Relaxed structures: Ni2CuIn2

In Ni2CuIn2, a fraction x of the Cu atoms was replaced by Co. Every composition used one cell of 15 atoms with 3 of these sites, and the atoms and the lattice relaxed.

Ni6CoCu2In6 (R-3), spin-polarized, relaxed in PBEsol (Quantum ESPRESSO):
{"group": "R-3", "cell": {"a": 7.102, "c": 15.888}, "sites": [["Co", "3a", 0, 0, 0], ["Cu", "6c", 0, 0, 0.333], ["In", "18f", 0.0014, 0.3375, 0.8865], ["Ni", "18f", 0.0008, 0.3283, 0.0459]]}

Ni6Co2CuIn6 (R-3), spin-polarized, relaxed in PBEsol (Quantum ESPRESSO):
{"group": "R-3", "cell": {"a": 7.084, "c": 15.915}, "sites": [["Co", "6c", 0, 0, 0.3335], ["Cu", "3a", 0, 0, 0], ["In", "18f", 0.0016, 0.6711, 0.1134], ["Ni", "18f", 0.0009, 0.6612, 0.9544]]}

Ni2CoIn2 (P-3m1), spin-polarized, relaxed in r2SCAN (VASP):
{"group": "P-3m1", "cell": {"a": 4.125, "c": 5.38}, "sites": [["Co", "1a", 0, 0, 0], ["In", "2d", "1/3", "2/3", 0.6573], ["Ni", "2d", "1/3", "2/3", 0.134]]}

Ni2CoIn2 (P-3m1), spin-polarized, relaxed in PBEsol (Quantum ESPRESSO):
{"group": "P-3m1", "cell": {"a": 4.076, "c": 5.322}, "sites": [["Co", "1a", 0, 0, 0], ["In", "2d", "1/3", "2/3", 0.3403], ["Ni", "2d", "1/3", "2/3", 0.8646]]}
